Computed properties of InGa2BSb3P (Cm)

This crystal was derived from InGa2BAs4 (Cm; itself made from GaAs by substitution) by replacing 25% of the As by P in an ordered pattern, then replacing As by Sb.

Method
We optimised the atoms and lattice with plane-wave r2SCAN in our DFT code, keeping the symmetry. For comparison we relaxed it with PBEsol (our DFT code), the machine-learned potential PET-OMAD-S and the hybrid HISS (our DFT code).

Computing times, on virtual CPUs of a shared AMD EPYC server
Method | k-points | One run
r2SCAN (our DFT code) | 10×10×6 | 3.5 min on 2 CPUs
PBEsol (our DFT code) | 10×10×6 | 3.7 min on 1 CPU
MGGAC (VASP) | 10×10×6 | not given
r2SCAN+SOC (our DFT code) | 10×10×6 | 2.2 min on 8 CPUs
HISS (our DFT code) | 10×10×6 | 2.2 min on 16 CPUs
HSE06 (our DFT code) | 10×10×6 | 2 min on 16 CPUs
PET-OMAD-S | n/a | under 1 s on 1 CPU
One run is the wall time to compute the 8-atom cell from scratch, at fixed geometry with those k-points, plus any analysis of its bands, orbitals and charges, which differs between methods.

The formation energy's elemental references include orthorhombic P. HISS is a doubly range-separated hybrid on PBE, with exact exchange only at middle range.

Properties
Method | Formation energy (eV/atom) | Volume per atom (Å³) | Bulk modulus (GPa) | Highest TO phonon at Γ (cm⁻¹)
r2SCAN | 0.013 | 25.32 | n/a | 563
PBEsol | 0.104 | 24.89 | n/a | 579
PET-OMAD-S | 0.089 | 24.76 | 56 | 572
HISS | n/a | 24.73 | n/a | n/a

It has no band gap in r2SCAN.

Stability
At 0 K, r2SCAN finds no imaginary vibration at the zone centre.

Structure
The crystal is monoclinic (Cm). Its primitive cell in extended XYZ format, in Å:
8
Lattice="6.9412 -2.0583 0.0382 6.9412 2.0583 0.0382 -1.2222 0 7.083" pbc="T T T"
B 9.992 0 1.997
Ga 13.832 0 0.199
Ga 2.565 0 5.136
P 9.085 0 3.796
Sb 5.115 0 5.821
Sb 2.54 0 0.689
Sb 12.275 0 2.232
In 6.564 0 3.513

In has 1 P at 2.54 and 3 Sb at 2.73 to 2.74 Å; B has 1 P at 2.01 and 3 Sb at 2.30 to 2.47 Å.